Relaxed structures: CdSe

A uniaxial stress strained CdSe along [0001]. Positive strain is tensile. The atoms and the rest of the lattice relaxed, so that the only stress is the imposed one.

CdSe (P63mc), -2% uniaxial strain along [0001], relaxed in PBEsol (GPAW):
{"group": "P6_3mc", "cell": {"a": 4.324, "c": 6.872}, "sites": [["Cd", "2b", "1/3", "2/3", 0.9966], ["Se", "2b", "1/3", "2/3", 0.3784]]}

CdSe (P63mc), -1% uniaxial strain along [0001], relaxed in PBEsol (GPAW):
{"group": "P6_3mc", "cell": {"a": 4.31, "c": 6.942}, "sites": [["Cd", "2b", "1/3", "2/3", 0.9982], ["Se", "2b", "1/3", "2/3", 0.3768]]}

CdSe (P63mc), +1% uniaxial strain along [0001], relaxed in PBEsol (GPAW):
{"group": "P6_3mc", "cell": {"a": 4.282, "c": 7.082}, "sites": [["Cd", "2b", "1/3", "2/3", 0.0011], ["Se", "2b", "1/3", "2/3", 0.3739]]}

CdSe (P63mc), +2% uniaxial strain along [0001], relaxed in PBEsol (GPAW):
{"group": "P6_3mc", "cell": {"a": 4.269, "c": 7.152}, "sites": [["Cd", "2b", "1/3", "2/3", 0.0024], ["Se", "2b", "1/3", "2/3", 0.3726]]}

CdSe (P63mc), +2% uniaxial strain along [0001], other dimensions held, relaxed in PBEsol (GPAW):
{"group": "P6_3mc", "cell": {"a": 4.296, "c": 7.152}, "sites": [["Cd", "2b", "1/3", "2/3", 0.0017], ["Se", "2b", "1/3", "2/3", 0.3733]]}
